Relaxed structures: YRh2GaSi

In YRh2GaSi, one Y atom in 8 was replaced by Zr or Hf. All runs used one cell of 40 atoms, in which the atoms and the lattice relaxed.

YRh2GaSi (P4/nmm), relaxed in HISS:
{"group": "P4/nmm", "origin": 2, "cell": {"a": 4.064, "c": 10.094}, "sites": [["Ga", "2b", 0.25, 0.75, 0.5], ["Rh", "2a", 0.25, 0.75, 0], ["Rh", "2c", 0.25, 0.25, 0.6478], ["Si", "2c", 0.25, 0.25, 0.8779], ["Y", "2c", 0.25, 0.25, 0.2473]]}

Zr substituting for Y in YRh2GaSi (P4/nmm), 1 in 8, relaxed in r2SCAN:
{"group": "I4mm", "cell": {"a": 8.03, "c": 20.843}, "sites": [["Ga", "8d", 0, 0.2465, 0.2574], ["Ga", "8d", 0, 0.2526, 0.7431], ["Rh", "2a", 0, 0, 0.3323], ["Rh", "2a", 0, 0, 0.8181], ["Rh", "4b", 0, 0.5, 0.3242], ["Rh", "8c", 0.2222, 0.2222, 0.1749], ["Rh", "8d", 0, 0.2489, 0.9991], ["Rh", "8d", 0, 0.2516, 0.5018], ["Si", "2a", 0, 0, 0.443], ["Si", "2a", 0, 0, 0.9355], ["Si", "4b", 0, 0.5, 0.438], ["Si", "8c", 0.2489, 0.2489, 0.0624], ["Y", "2a", 0, 0, 0.6261], ["Y", "4b", 0, 0.5, 0.1239], ["Y", "8c", 0.2464, 0.2464, 0.8776], ["Zr", "2a", 0, 0, 0.1077]]}

Zr substituting for Y in YRh2GaSi (P4/nmm), 1 in 8, relaxed in PBEsol:
{"group": "I4mm", "cell": {"a": 7.971, "c": 20.801}, "sites": [["Ga", "8d", 0, 0.2464, 0.2578], ["Ga", "8d", 0, 0.2532, 0.7425], ["Rh", "2a", 0, 0, 0.3328], ["Rh", "2a", 0, 0, 0.8176], ["Rh", "4b", 0, 0.5, 0.3244], ["Rh", "8c", 0.2208, 0.2208, 0.1749], ["Rh", "8d", 0, 0.2487, 0.9989], ["Rh", "8d", 0, 0.2519, 0.502], ["Si", "2a", 0, 0, 0.443], ["Si", "2a", 0, 0, 0.9346], ["Si", "4b", 0, 0.5, 0.4377], ["Si", "8c", 0.2488, 0.2488, 0.0628], ["Y", "2a", 0, 0, 0.6255], ["Y", "4b", 0, 0.5, 0.1233], ["Y", "8c", 0.2466, 0.2466, 0.8781], ["Zr", "2a", 0, 0, 0.1071]]}

Zr substituting for Y in YRh2GaSi (P4/nmm), 1 in 8, relaxed in HSE06:
{"group": "I4mm", "cell": {"a": 7.99, "c": 20.908}, "sites": [["Ga", "8d", 0, 0.2468, 0.2578], ["Ga", "8d", 0, 0.2535, 0.7423], ["Rh", "2a", 0, 0, 0.3338], ["Rh", "2a", 0, 0, 0.8183], ["Rh", "4b", 0, 0.5, 0.3254], ["Rh", "8c", 0.218, 0.218, 0.1739], ["Rh", "8d", 0, 0.2488, 0.9991], ["Rh", "8d", 0, 0.2515, 0.5019], ["Si", "2a", 0, 0, 0.4438], ["Si", "2a", 0, 0, 0.936], ["Si", "4b", 0, 0.5, 0.4388], ["Si", "8c", 0.2491, 0.2491, 0.0619], ["Y", "2a", 0, 0, 0.6256], ["Y", "4b", 0, 0.5, 0.123], ["Y", "8c", 0.246, 0.246, 0.8785], ["Zr", "2a", 0, 0, 0.1064]]}

Zr substituting for Y in YRh2GaSi (P4/nmm), 1 in 8, relaxed in HISS:
{"group": "I4mm", "cell": {"a": 7.971, "c": 20.824}, "sites": [["Ga", "8d", 0, 0.2464, 0.2578], ["Ga", "8d", 0, 0.2532, 0.7423], ["Rh", "2a", 0, 0, 0.3342], ["Rh", "2a", 0, 0, 0.8185], ["Rh", "4b", 0, 0.5, 0.3252], ["Rh", "8c", 0.218, 0.218, 0.1738], ["Rh", "8d", 0, 0.249, 0.9992], ["Rh", "8d", 0, 0.2515, 0.5019], ["Si", "2a", 0, 0, 0.4442], ["Si", "2a", 0, 0, 0.9366], ["Si", "4b", 0, 0.5, 0.439], ["Si", "8c", 0.2493, 0.2493, 0.0616], ["Y", "2a", 0, 0, 0.6259], ["Y", "4b", 0, 0.5, 0.1232], ["Y", "8c", 0.2458, 0.2458, 0.8784], ["Zr", "2a", 0, 0, 0.1061]]}

Hf substituting for Y in YRh2GaSi (P4/nmm), 1 in 8, relaxed in r2SCAN:
{"group": "I4mm", "cell": {"a": 8.006, "c": 20.932}, "sites": [["Ga", "8d", 0, 0.2468, 0.258], ["Ga", "8d", 0, 0.2536, 0.7425], ["Hf", "2a", 0, 0, 0.1065], ["Rh", "2a", 0, 0, 0.3331], ["Rh", "2a", 0, 0, 0.8173], ["Rh", "4b", 0, 0.5, 0.3249], ["Rh", "8c", 0.2175, 0.2175, 0.1741], ["Rh", "8d", 0, 0.2483, 0.999], ["Rh", "8d", 0, 0.2517, 0.5021], ["Si", "2a", 0, 0, 0.4433], ["Si", "2a", 0, 0, 0.9349], ["Si", "4b", 0, 0.5, 0.4384], ["Si", "8c", 0.2487, 0.2487, 0.0625], ["Y", "2a", 0, 0, 0.6264], ["Y", "4b", 0, 0.5, 0.1238], ["Y", "8c", 0.2467, 0.2467, 0.8778]]}

Hf substituting for Y in YRh2GaSi (P4/nmm), 1 in 8, relaxed in PBEsol:
{"group": "I4mm", "cell": {"a": 7.955, "c": 20.867}, "sites": [["Ga", "8d", 0, 0.2467, 0.2584], ["Ga", "8d", 0, 0.2541, 0.742], ["Hf", "2a", 0, 0, 0.1061], ["Rh", "2a", 0, 0, 0.3334], ["Rh", "2a", 0, 0, 0.8169], ["Rh", "4b", 0, 0.5, 0.3251], ["Rh", "8c", 0.2167, 0.2167, 0.1742], ["Rh", "8d", 0, 0.2483, 0.9989], ["Rh", "8d", 0, 0.252, 0.5022], ["Si", "2a", 0, 0, 0.4433], ["Si", "2a", 0, 0, 0.9341], ["Si", "4b", 0, 0.5, 0.4381], ["Si", "8c", 0.2488, 0.2488, 0.0629], ["Y", "2a", 0, 0, 0.6258], ["Y", "4b", 0, 0.5, 0.1232], ["Y", "8c", 0.2469, 0.2469, 0.8783]]}

Hf substituting for Y in YRh2GaSi (P4/nmm), 1 in 8, relaxed in HSE06:
{"group": "I4mm", "cell": {"a": 7.978, "c": 20.956}, "sites": [["Ga", "8d", 0, 0.2469, 0.2579], ["Ga", "8d", 0, 0.2539, 0.7422], ["Hf", "2a", 0, 0, 0.1061], ["Rh", "2a", 0, 0, 0.334], ["Rh", "2a", 0, 0, 0.8181], ["Rh", "4b", 0, 0.5, 0.3258], ["Rh", "8c", 0.2157, 0.2157, 0.1733], ["Rh", "8d", 0, 0.2485, 0.9992], ["Rh", "8d", 0, 0.2516, 0.502], ["Si", "2a", 0, 0, 0.4439], ["Si", "2a", 0, 0, 0.9358], ["Si", "4b", 0, 0.5, 0.4391], ["Si", "8c", 0.2493, 0.2493, 0.0619], ["Y", "2a", 0, 0, 0.6259], ["Y", "4b", 0, 0.5, 0.1231], ["Y", "8c", 0.2465, 0.2465, 0.8785]]}

Hf substituting for Y in YRh2GaSi (P4/nmm), 1 in 8, relaxed in HISS:
{"group": "I4mm", "cell": {"a": 7.959, "c": 20.871}, "sites": [["Ga", "8d", 0, 0.247, 0.258], ["Ga", "8d", 0, 0.254, 0.7421], ["Hf", "2a", 0, 0, 0.1058], ["Rh", "2a", 0, 0, 0.3342], ["Rh", "2a", 0, 0, 0.8181], ["Rh", "4b", 0, 0.5, 0.3259], ["Rh", "8c", 0.2153, 0.2153, 0.1732], ["Rh", "8d", 0, 0.2485, 0.9993], ["Rh", "8d", 0, 0.2514, 0.502], ["Si", "2a", 0, 0, 0.4442], ["Si", "2a", 0, 0, 0.9362], ["Si", "4b", 0, 0.5, 0.4394], ["Si", "8c", 0.2494, 0.2494, 0.0617], ["Y", "2a", 0, 0, 0.6262], ["Y", "4b", 0, 0.5, 0.1231], ["Y", "8c", 0.2462, 0.2462, 0.8784]]}
